Orthorhombic Ti2CuAl from first principles

The starting structure is that of TiAl (P4/mmm), with 1/2 of the Al replaced by Cu in one ordered arrangement.

Structure relaxed by PBEsol in the program Quantum ESPRESSO. Relaxed separately: the machine-learned potential MACE-MPA-0.

Computing times, on virtual CPUs of a shared server
Method | k-points | One run
PBEsol (Quantum ESPRESSO) | 8×8×12 | 89 s on 8 CPUs
rSCAN (VASP) | 8×8×12 | not given
MACE-MPA-0 | n/a | under 1 s on 1 CPU
One run is the wall time to compute the 4-atom cell from scratch, at fixed geometry with those k-points, plus any analysis of its bands, orbitals and charges, which differs between methods.

The density of states is a broadened average over interpolated bands, and can be 20% or more from the value at the Fermi level itself.

Formation energy (eV/atom): PBEsol gives −0.244, MACE-MPA-0 gives −0.215
Bulk modulus (GPa): MACE-MPA-0 gives 116
Density of states within 0.4 eV of E_F (states/eV per atom): PBEsol gives 0.97
Shear modulus (GPa): MACE-MPA-0 gives 52

The force field EAM disagrees on the shear modulus, giving 35 GPa.

At 0 K, PBEsol in the program GPAW finds no imaginary vibration at the zone centre.

data_Ti2CuAl
_symmetry_space_group_name_H-M 'Cmmm'
_symmetry_Int_Tables_number 65
_cell_length_a 5.323
_cell_length_b 7.72
_cell_length_c 2.864
_cell_angle_alpha 90
_cell_angle_beta 90
_cell_angle_gamma 90
loop_
_atom_site_label
_atom_site_fract_x
_atom_site_fract_y
_atom_site_fract_z
Al1 0 0 0
Ti1 0.25 0.25 0.5
Cu1 0 0.5 0